Relaxed structures: TlSbF6

In TlSbF6, every F atom was replaced by Cl or Br. Each began in the structure of TlSbF6, and the atoms and the lattice relaxed within its symmetry.

TlSbCl6 (C2/m), relaxed in r2SCAN:
{"group": "C2/m", "cell": {"a": 9.91, "b": 7.549, "c": 8.316, "beta": 125.58}, "sites": [["Cl", "4i", 0.239, 0.5, 0.4996], ["Cl", "8j", 0.1269, 0.2767, 0.7539], ["Sb", "2d", 0, 0.5, 0.5], ["Tl", "2a", 0, 0, 0]]}

TlSbBr6 (C2/m), relaxed in r2SCAN:
{"group": "C2/m", "cell": {"a": 10.565, "b": 8.074, "c": 8.594, "beta": 123.94}, "sites": [["Br", "4i", 0.2375, 0, 0.4903], ["Br", "8j", 0.1204, 0.2255, 0.7599], ["Sb", "2c", 0, 0, 0.5], ["Tl", "2a", 0, 0, 0]]}
